Ag4NiAu (P4/mmm)

Ag4NiAu was modelled from Pt4NiAu (P4/mmm) by replacing Pt by Rh, then replacing Rh by Ag.

Method
Our DFT code relaxed the cell in r2SCAN, with our DFT code's soft PAW datasets, plane waves to 500 eV, Gaussian smearing of 0.1 eV. A copy was also relaxed with the hybrid HSE06 (our DFT code) and PBEsol (our DFT code).

Computing times, on virtual CPUs of a shared AMD EPYC server
Method | k-points | One run
r2SCAN (our DFT code) | 13×13×3 | 36 s on 1 CPU
PBEsol (our DFT code) | 13×13×3 | 39 s on 1 CPU
r2SCAN+rVV10 (our DFT code) | 13×13×3 | 26 s on 1 CPU
HSE06 (our DFT code) | 11×11×3 | 46 s on 6 CPUs
HISS (our DFT code) | 11×11×3 | 37 s on 6 CPUs
PBEsol+DMFT (w2dynamics) | 16×16×4 | not given
One run is the wall time to compute the 6-atom cell from scratch, at fixed geometry with those k-points, plus any analysis of its bands, orbitals and charges, which differs between methods. DMFT's k-points and times are for primitive cells, which can have fewer atoms, and one run covers its bands and all the iterations of its loop.

The properties listed below are for a state with no moment on Ni. HSE06 tends to make a metal's bands too wide and its moments too large, so a GGA is often nearer to measurement. The density of states is a broadened average over interpolated bands, and can be 20% or more from the value at the Fermi level itself.

Structure
data_Ag4NiAu
_symmetry_space_group_name_H-M 'P4/mmm'
_symmetry_Int_Tables_number 123
_cell_length_a 2.87
_cell_length_b 2.87
_cell_length_c 11.731
_cell_angle_alpha 90
_cell_angle_beta 90
_cell_angle_gamma 90
loop_
_atom_site_label
_atom_site_fract_x
_atom_site_fract_y
_atom_site_fract_z
Ni1 0 0 0
Ag1 0 0 0.3208
Ag2 0.5 0.5 0.1442
Au1 0.5 0.5 0.5

Stability
At 0 K, r2SCAN finds no imaginary vibration at the zone centre, though the machine-learned potential MACE-MPA-0 finds it unstable, with imaginary vibration in a supercell of 24 atoms (down to 35i cm⁻¹). In r2SCAN it is unstable against its elements.

Properties
Property | Method and value
Formation energy (eV/atom) | r2SCAN gives 0.088, HSE06 gives 0.108, PBEsol gives 0.072
Volume per atom (Å³) | r2SCAN gives 16.10, HSE06 gives 16.38, PBEsol gives 15.60
Bulk modulus (GPa) | HSE06 gives 109, PBEsol gives 141
Density of states at E_F (states/eV per atom) | r2SCAN gives 0.43, HSE06 gives 0.27, PBEsol gives 0.46

It has no band gap in r2SCAN. It has none in HSE06 or HISS either. GAM in the program VASP disagrees on the volume per atom, giving 17.69 Å³. Dynamical mean-field theory (PBEsol+DMFT in w2dynamics; U = 8.5 eV and J = 0.93 eV on Ni d) describes the paramagnet at 600 K. Such results depend on U and J. The paramagnet is a Fermi liquid. It has a mass enhancement of 1.9 and no large unscreened d moment.